Relaxed structures: ZnS

Films of ZnS with (11-20) faces were cut to different thicknesses. Each has the bulk's composition, and bare surfaces. The in-plane lattice was held at the bulk's, and all atoms relaxed.

The (11-20) surface of ZnS (P63mc), 3.8 Å film, relaxed in PBEsol:
16
Lattice="12.3917 0 0 0 6.5556 0 0 0 14.8925" pbc="T T F"
S 3.979 3.271 6.334
S 10.175 3.284 6.334
S 7.095 1.162 6.384
S 0.899 5.393 6.384
Zn 6.079 3.038 7.097
Zn 12.275 3.518 7.097
Zn 9.18 1.452 7.174
Zn 2.984 5.104 7.174
Zn 2.984 1.826 7.718
Zn 9.18 4.729 7.718
Zn 12.275 0.24 7.795
Zn 6.079 6.316 7.795
S 0.899 2.115 8.509
S 7.095 4.44 8.509
S 10.175 0.007 8.558
S 3.979 6.549 8.558

The (11-20) surface of ZnS (P63mc), 5.7 Å film, relaxed in PBEsol:
24
Lattice="12.3917 0 0 0 6.5556 0 0 0 16.7849" pbc="T T F"
S 7.034 1.001 6.396
S 3.874 3.148 6.362
S 10.07 3.407 6.362
S 0.839 5.555 6.396
Zn 9.177 1.43 6.893
Zn 6.047 2.963 6.86
Zn 12.242 3.592 6.86
Zn 2.982 5.126 6.893
S 3.975 0.001 8.392
Zn 6.337 0.033 8.392
S 0.839 2.197 8.392
Zn 3.188 2.226 8.392
Zn 9.383 4.33 8.392
S 7.035 4.358 8.392
Zn 0.142 6.523 8.392
S 10.171 6.555 8.392
Zn 9.177 1.43 9.892
Zn 6.047 2.963 9.925
Zn 12.242 3.592 9.925
Zn 2.982 5.126 9.892
S 7.034 1.001 10.389
S 3.874 3.148 10.423
S 10.07 3.407 10.423
S 0.839 5.555 10.389

The (11-20) surface of ZnS (P63mc), 7.6 Å film, relaxed in PBEsol:
32
Lattice="12.3917 0 0 0 6.5556 0 0 0 18.6774" pbc="T T F"
S 3.877 3.186 6.327
S 10.073 3.369 6.327
S 7.023 1.045 6.385
S 0.827 5.51 6.385
Zn 6.02 2.978 6.935
Zn 12.216 3.577 6.935
Zn 9.144 1.446 6.992
Zn 2.948 5.109 6.992
Zn 6.277 0.013 8.285
Zn 3.161 2.189 8.267
Zn 9.357 4.366 8.267
Zn 0.082 6.543 8.285
S 10.138 0.009 8.447
S 0.83 2.185 8.422
S 7.025 4.37 8.422
S 3.942 6.547 8.447
S 3.942 3.269 10.231
S 10.138 3.287 10.231
S 7.025 1.092 10.255
S 0.83 5.463 10.255
Zn 9.357 1.089 10.41
Zn 0.082 3.265 10.393
Zn 6.277 3.291 10.393
Zn 3.161 5.467 10.41
Zn 12.216 0.299 11.742
Zn 2.948 1.831 11.685
Zn 9.144 4.724 11.685
Zn 6.02 6.256 11.742
S 0.827 2.232 12.292
S 7.023 4.323 12.292
S 10.073 0.091 12.35
S 3.877 6.464 12.35

The (11-20) surface of ZnS (P63mc), 9.5 Å film, relaxed in PBEsol:
40
Lattice="12.3917 0 0 0 6.5556 0 0 0 20.5698" pbc="T T F"
S 7.004 1.032 6.396
S 3.854 3.172 6.352
S 10.049 3.384 6.352
S 0.808 5.523 6.396
Zn 6.005 2.971 6.917
Zn 12.2 3.585 6.917
Zn 9.129 1.445 6.962
Zn 2.933 5.111 6.962
Zn 6.275 0.021 8.325
Zn 3.149 2.203 8.322
Zn 9.345 4.353 8.322
Zn 0.079 6.534 8.325
S 3.94 0.006 8.396
S 0.819 2.18 8.392
S 7.014 4.376 8.392
S 10.136 6.55 8.396
S 7.019 1.078 10.285
Zn 9.357 1.094 10.285
Zn 0.047 3.281 10.285
S 3.913 3.252 10.285
Zn 6.243 3.275 10.285
S 10.109 3.303 10.285
S 0.823 5.478 10.285
Zn 3.161 5.461 10.285
S 3.94 0.006 12.174
Zn 6.275 0.021 12.244
S 0.819 2.18 12.178
Zn 3.149 2.203 12.248
S 7.014 4.376 12.178
Zn 9.345 4.353 12.248
Zn 0.079 6.534 12.244
S 10.136 6.55 12.174
Zn 9.129 1.445 13.607
Zn 2.933 5.111 13.607
Zn 6.005 2.971 13.653
Zn 12.2 3.585 13.653
S 7.004 1.032 14.174
S 3.854 3.172 14.218
S 10.049 3.384 14.218
S 0.808 5.523 14.174
